Relaxed structures: LuGa3

The amount of Ta in LuGa3 was varied, by putting it in place of one Lu atom in cells of 32 and 16 atoms. In each cell the atoms and the lattice relaxed.

LuGa3 (Pm-3m), relaxed in PBEsol (GPAW):
{"group": "Pm-3m", "cell": {"a": 4.144}, "sites": [["Ga", "3c", 0, 0.5, 0.5], ["Lu", "1a", 0, 0, 0]]}

Ta substituting for Lu in LuGa3 (Pm-3m), 12.5% Ta, relaxed in PBEsol (GPAW):
{"group": "Pm-3m", "cell": {"a": 8.247}, "sites": [["Ga", "12i", 0, 0.2462, 0.2462], ["Ga", "12j", 0.2494, 0.2494, 0.5], ["Lu", "1b", 0.5, 0.5, 0.5], ["Lu", "3c", 0, 0.5, 0.5], ["Lu", "3d", 0, 0, 0.5], ["Ta", "1a", 0, 0, 0]]}

Ta substituting for Lu in LuGa3 (Pm-3m), 25% Ta, relaxed in PBEsol (GPAW):
{"group": "Im-3m", "cell": {"a": 8.188}, "sites": [["Ga", "24h", 0, 0.2477, 0.2477], ["Lu", "6b", 0, 0, 0.5], ["Ta", "2a", 0, 0, 0]]}
